Computed properties of CaZnH4 (Cmmm)

This crystal was derived from MgZnF4 (Cmmm; itself made from MgF2 by substitution) by replacing F by H, then replacing Mg by Ca.

Method
Structure relaxed by PBE in the program VASP. Relaxed separately: the machine-learned potential SevenNet-l3i5.

Computing times, on virtual CPUs of a shared server
Method | k-points | One run
PBE (VASP) | 8×8×12 | 70 s on 1 CPU
SevenNet-l3i5 | n/a | under 1 s on 1 CPU
One run is the wall time to compute the 6-atom cell from scratch, at fixed geometry with those k-points, plus any analysis of its bands, orbitals and charges, which differs between methods.

The cell's proportions changed by 44% as it relaxed. A machine-learned potential finds that this structure, once disturbed, distorts and gains at least 145 meV per atom.

Properties
Property | Method and value
Formation energy (eV/atom) | PBE gives −0.104, SevenNet-l3i5 gives −0.083
Volume per atom (Å³) | PBE gives 11.43, SevenNet-l3i5 gives 11.29

It has no band gap in PBE.

Stability
At 0 K, SevenNet-l3i5 finds it unstable, with imaginary vibration at the zone centre (down to 420i cm⁻¹).

Structure
data_CaZnH4
_symmetry_space_group_name_H-M 'Cmmm'
_symmetry_Int_Tables_number 65
_cell_length_a 5.429
_cell_length_b 6.792
_cell_length_c 3.719
_cell_angle_alpha 90
_cell_angle_beta 90
_cell_angle_gamma 90
loop_
_atom_site_label
_atom_site_fract_x
_atom_site_fract_y
_atom_site_fract_z
H1 0.2924 0 0
H2 0 0.1651 0.5
Ca1 0 0.5 0.5
Zn1 0 0 0

Ca has 6 H at 2.17 to 2.27 Å; Zn has 6 H at 1.59 to 2.17 Å.